Relaxed structures from a DFT study of GaAs (F-43m) with O on 1.56% of the As sites (3.4×10²⁰ cm⁻³); periodic array of neutral dopants, at the undoped r2SCAN lattice

They can include metastable forms, forms that only their symmetry keeps from distorting, and reference structures, such as a clean host or a free molecule. Many lattices were held, and may come from another functional.

A doped cell (63 As, 64 Ga and 1 O atoms), relaxed in r2SCAN on the undoped crystal's lattice:
128
Lattice="0 11.336 11.336 11.336 0 11.336 11.336 11.336 0" pbc="T T T"
Ga 2.807 2.832 0.027
Ga 5.668 5.668 0
Ga 8.504 8.529 0.027
Ga 11.34 11.332 0.006
As 4.248 4.247 1.421
As 7.089 7.088 1.421
As 1.361 1.413 1.473
As 9.923 9.975 1.473
Ga 5.668 2.83 2.837
Ga 2.807 5.641 2.836
Ga 8.505 5.668 2.837
Ga 5.695 8.529 2.836
Ga 11.34 8.508 2.83
Ga 14.164 11.332 2.83
Ga 8.668 11.502 3
Ga 11.17 14.004 3
As 4.251 7.085 4.244
As 12.697 9.975 4.247
As 4.244 1.417 4.251
As 1.361 4.195 4.255
As 7.085 4.251 4.251
As 9.919 7.092 4.251
As 7.141 9.975 4.255
O 9.919 12.753 4.251
Ga 11.17 11.502 5.502
Ga 8.668 14.004 5.502
Ga 5.668 0.004 5.664
Ga 8.502 2.834 5.668
Ga 5.666 5.67 5.666
Ga 11.332 5.668 5.664
Ga 2.836 8.5 5.666
Ga 8.498 8.508 5.672
Ga 14.143 8.529 5.666
Ga 5.674 11.332 5.672
Ga 14.164 14.174 5.672
Ga 11.34 16.998 5.672
As 9.915 9.975 7.029
As 7.141 12.749 7.029
As 12.697 12.757 7.029
As 9.923 15.531 7.029
As 7.085 1.417 7.085
As 4.251 4.251 7.085
As 9.919 4.251 7.085
As 1.417 7.085 7.085
As 7.085 7.085 7.085
As 12.749 7.088 7.081
As 4.251 9.919 7.085
As 15.584 9.923 7.081
Ga 8.505 0.004 8.502
Ga 11.332 2.83 8.502
Ga 2.834 5.668 8.502
Ga 8.504 5.67 8.504
Ga 14.17 5.668 8.502
Ga 5.668 8.502 8.502
Ga 11.334 8.529 8.475
Ga 17.004 8.502 8.502
Ga 2.836 11.338 8.504
Ga 8.498 11.332 8.496
Ga 14.143 11.338 8.475
Ga 5.695 14.168 8.475
Ga 11.34 14.174 8.496
Ga 17.002 14.168 8.504
Ga 8.504 16.977 8.475
Ga 11.334 19.836 8.504
As 9.919 1.417 9.926
As 12.749 4.247 9.922
As 7.085 4.251 9.919
As 4.251 7.085 9.919
As 9.926 7.085 9.919
As 15.587 7.085 9.919
As 1.417 9.919 9.919
As 7.085 9.919 9.919
As 12.749 9.923 9.916
As 18.425 9.923 9.922
As 15.587 12.746 9.919
As 4.251 12.76 9.919
As 9.919 12.753 9.912
As 7.089 15.583 9.916
As 12.753 15.587 9.919
As 9.912 18.421 9.919
Ga 5.668 5.668 11.336
Ga 2.834 8.502 11.336
Ga 8.504 8.5 11.334
Ga 14.17 8.502 11.336
Ga 5.666 11.338 11.334
Ga 11.332 11.339 11.336
Ga 8.505 14.166 11.336
Ga 14.172 14.168 11.334
Ga 19.834 14.174 11.342
Ga 11.334 17.006 11.334
Ga 11.334 5.641 11.363
Ga 17.031 11.338 11.363
As 9.915 4.195 12.809
As 7.085 7.085 12.753
As 12.749 7.082 12.757
As 4.251 9.919 12.753
As 9.919 9.919 12.753
As 15.59 9.923 12.757
As 7.085 12.753 12.753
As 12.753 12.753 12.753
As 18.477 12.757 12.809
As 9.919 15.587 12.753
As 15.587 15.587 12.753
As 12.753 18.421 12.753
Ga 11.332 8.502 14.173
Ga 8.502 11.336 14.17
Ga 14.17 11.339 14.173
Ga 11.336 14.17 14.17
Ga 17.01 14.174 14.166
Ga 14.172 17.006 14.172
Ga 19.834 16.998 14.166
Ga 17.002 19.836 14.172
As 9.919 7.078 15.587
As 7.085 9.919 15.587
As 12.753 9.919 15.587
As 9.919 12.753 15.587
As 15.594 12.753 15.587
As 18.477 15.531 15.583
As 12.753 15.587 15.587
As 15.587 18.421 15.594
Ga 8.505 8.502 17
Ga 11.336 11.336 17.004
Ga 14.17 14.166 17
Ga 17.031 16.977 17.002
As 9.919 9.919 18.421
As 12.753 12.753 18.421
As 15.59 15.583 18.417
As 18.425 18.418 18.417
